Crystal record: Mg2Hg4STe5 (P3m1)

Mg2Hg4STe5 was built from Cd2Hg4STe5 (P3m1; itself made from HgTe by substitution) by replacing Cd by Mg.

How was it computed?
The geometry is from r2SCAN (our DFT code, 500 eV cutoff) under symmetry constraints. Single-point runs followed with the hybrid PBE0 (VASP). Values from PBEsol (our DFT code) follow a separate relaxation.

Computing times, on virtual CPUs of a shared AMD EPYC server
Method | k-points | One run
r2SCAN (our DFT code) | 6×6×1 | 56 s on 1 CPU
PBEsol (our DFT code) | 6×6×1 | 45 s on 1 CPU
r2SCAN+rVV10+SOC (our DFT code) | 6×6×1 | 60 s on 6 CPUs
PBE0 (VASP) | 3×3×1 | not given
One run is the wall time to compute the 12-atom cell from scratch, at fixed geometry with those k-points, plus any analysis of its bands, orbitals and charges, which differs between methods.

Spin-orbit coupling is left out of the properties listed below, though the crystal holds Hg and Te. The formation energy's elemental references include the S8 molecule. PBE0 is a global hybrid on PBE. PBE0 typically makes a semiconductor's gap 0.5 eV too wide.

Where are the atoms?
The crystal is trigonal (P3m1). Its primitive cell in POSCAR format:
Mg2Hg4STe5
1.0
3.9438 0 -2.277
-3.9438 0 -2.277
0 22.1587 0
S Mg Te Hg
1 2 5 4
Direct
0 0 0.6219
0.6667 0.3333 0.3431
0 0 0.5122
0 0 0.1262
0.3333 0.6667 0.301
0.6667 0.3333 0.4688
0.3333 0.6667 0.7784
0.6667 0.3333 0.952
0 0 0.9989
0.3333 0.6667 0.1734
0.3333 0.6667 0.6499
0.6667 0.3333 0.8243

What is known of its stability?
At 0 K, r2SCAN finds no imaginary vibration at the zone centre, though the machine-learned potential PET-OMAD-S finds a vibration that is very soft or unstable.

What does the calculation predict?
Property | r2SCAN | PBE0 | PBEsol
Band gap (eV) | 0.00 | 0.45 | 0.00
Formation energy (eV/atom) | −0.492 | n/a | −0.382
Volume per atom (Å³) | 33.16 | n/a | 32.38
Bulk modulus (GPa) | n/a | n/a | 41
Shear modulus (GPa) | n/a | n/a | 13

It has no band gap in r2SCAN. The hybrid HSE06 in our DFT code has no result, as its electronic state failed the program's own checks. The hybrid HSE06 in the program VASP has no result, as it failed a test of convergence.